Hg2BC2 (I4/mmm)

Hg2BC2 was derived from Mg2C3 (C2/m) by replacing 33.3% of the C by B in an ordered pattern, then replacing Mg by Hg.

We optimised the atoms and lattice with plane-wave PBEsol in our DFT code, keeping the symmetry. For comparison we relaxed it with the hybrid HSE06 (our DFT code), the machine-learned potential PET-OMat-S and r2SCAN (GPAW).

Computing times, on virtual CPUs of a shared AMD EPYC server
Method | k-points | One run
PBEsol (our DFT code) | 11×11×11 | 26 s on 1 CPU
r2SCAN (GPAW) | 11×11×11 | not given
MS-B86bl (VASP) | 11×11×11 | not given
HSE12 (our DFT code) | 9×9×9 | 87 s on 4 CPUs
HSE06 (our DFT code) | 9×9×9 | 52 s on 4 CPUs
PET-OMat-S | n/a | 1.4 s on 1 CPU
One run is the wall time to compute the 5-atom cell from scratch, at fixed geometry with those k-points, plus any analysis of its bands, orbitals and charges, which differs between methods.

A machine-learned potential finds that this structure, once disturbed, distorts and gains at least 344 meV per atom. The formation energy's elemental references include diamond-cubic C. HSE06 tends to make a metal's bands too wide and its moments too large, so a GGA is often nearer to measurement. The density of states is a broadened average over interpolated bands, and can be 20% or more from the value at the Fermi level itself.

The crystal is tetragonal (I4/mmm). Its primitive cell in POSCAR format:
Hg2BC2
1.0
2.3834 -2.3988 -0.2719
2.3834 2.3988 -0.2719
-1.7199 0 6.0888
B C Hg
1 2 2
Direct
0 0 0
0.1243 0.1243 0.2487
0.8757 0.8757 0.7513
0.3521 0.3521 0.7043
0.6479 0.6479 0.2957

Formation energy (eV/atom): PBEsol gives 1.259, HSE06 gives 1.331, PET-OMat-S gives 1.288, r2SCAN gives 1.213
Volume per atom (Å³): PBEsol gives 13.48, HSE06 gives 13.83, PET-OMat-S gives 14.37, r2SCAN gives 14.08
Density of states at E_F (states/eV per atom): PBEsol gives 0.24, HSE06 gives 0.17, r2SCAN gives 0.20
Highest phonon at Γ (cm⁻¹): PBEsol gives 1422, HSE06 gives 1442, PET-OMat-S gives 1389, r2SCAN gives 1441

It has no band gap in PBEsol. It has none in HSE12 or HSE06 either.

At 0 K, PBEsol finds almost no stiffness against one strain, though PBEsol in the program VASP finds no imaginary vibration at the zone centre. In PBEsol it is unstable against its elements.